Relaxed structures: TiNbO4

In TiNbO4, every Nb atom was replaced by V or Ta. Each began in the structure of TiNbO4, and the atoms and the lattice relaxed within its symmetry.

TiTaO4 (I-4m2), spin-polarized, relaxed in r2SCAN (VASP):
{"group": "I-4m2", "cell": {"a": 3.91, "c": 9.851}, "sites": [["O", "4e", 0, 0, 0.2015], ["O", "4f", 0, 0.5, 0.539], ["Ta", "2a", 0, 0, 0], ["Ti", "2d", 0, 0.5, 0.75]]}

TiTaO4 (I-4m2), spin-polarized, relaxed in PBEsol (VASP):
{"group": "I-4m2", "cell": {"a": 3.913, "c": 9.585}, "sites": [["O", "4e", 0, 0, 0.2088], ["O", "4f", 0, 0.5, 0.5361], ["Ta", "2a", 0, 0, 0], ["Ti", "2d", 0, 0.5, 0.75]]}

TiVO4 (I-4m2), held on the lattice of TiNbO4, spin-polarized, relaxed in r2SCAN (VASP):
{"group": "I-4m2", "cell": {"a": 3.906, "c": 9.757}, "sites": [["O", "4e", 0, 0, 0.2008], ["O", "4f", 0, 0.5, 0.5444], ["Ti", "2d", 0, 0.5, 0.75], ["V", "2a", 0, 0, 0]]}

TiVO4 (I-4m2), held on the lattice of TiNbO4, spin-polarized, relaxed in PBEsol (VASP):
{"group": "I-4m2", "cell": {"a": 3.901, "c": 9.572}, "sites": [["O", "4e", 0, 0, 0.2024], ["O", "4f", 0, 0.5, 0.5412], ["Ti", "2d", 0, 0.5, 0.75], ["V", "2a", 0, 0, 0]]}
